Trigonal Ca2Ag3Sn from first principles

Ca2Ag3Sn was derived from Ca2Pt3Sn (R-3m) by replacing Pt by Ag.

Method
Structure relaxed by r2SCAN in our DFT code. Relaxed separately: PBEsol (our DFT code).

Computing times, on virtual CPUs of a shared Intel Xeon server
Method | k-points | One run
r2SCAN (our DFT code) | 8×8×8 | 77 s on 1 CPU
PBEsol (our DFT code) | 8×8×8 | 39 s on 1 CPU
MS2 (VASP) | 8×8×8 | not given
HSE06 (our DFT code) | 7×7×7 | 74 s on 6 CPUs
HISS+SOC (our DFT code) | 7×7×7 | 4.4 min on 16 CPUs
One run is the wall time to compute the 6-atom cell from scratch, at fixed geometry with those k-points, plus any analysis of its bands, orbitals and charges, which differs between methods.

The plasma energy is the unscreened one, from the bands' slopes on the Fermi surface, which was sampled on a fine grid of its own, and not on the k-mesh. It is not the plasmon's energy, which is shifted by transitions between bands. Among metals that have been measured, Drude fits to optical data mostly come within 10% of such values for simple and noble metals. They are up to about 40% lower for transition metals and their compounds, and lower still for strongly correlated ones. The mean over directions is a root mean square. The resistivity is only the part that phonons cause in a perfect, ordered crystal, by the Boltzmann equation with harmonic phonons and no thermal expansion. In tests, half of 74 compounds measured 1.1 to 2 times r2SCAN's value, or 1.2 to 2.1 times PBEsol's, in part from their defects. A quarter measured more, carbides often several times as much, and a few about a third less than was computed. The mean over directions is the inverse of the mean conductivity, and is near a polycrystal's value.

Structure
The crystal is trigonal (R-3m). Its primitive cell in JSON:
{"lattice_angstrom": [[2.8921, 1.6698, 4.7368], [-2.8921, 1.6698, 4.7368], [0.0, -3.3395, 4.7368]], "species": ["Ca", "Ca", "Sn", "Ag", "Ag", "Ag"], "fractional": [[0.3751, 0.3751, 0.3751], [0.6249, 0.6249, 0.6249], [0.0, 0.0, 0.0], [0.0, 0.0, 0.5], [0.5, 0.0, 0.0], [0.0, 0.5, 0.0]]}

Properties
Property | r2SCAN | PBEsol
Formation energy (eV/atom) | −0.357 | −0.388
Volume per atom (Å³) | 22.87 | 22.14
Resistivity from phonons at 300 K (mean over directions), in μΩ cm | 22.5 | 19.2
Drude plasma energy (mean over directions), in eV | 4.68 | 4.60

It has no band gap in r2SCAN. It has none in HSE06 or HISS+SOC either.

Stability
At 0 K, r2SCAN finds no imaginary vibration in a supercell of 48 atoms.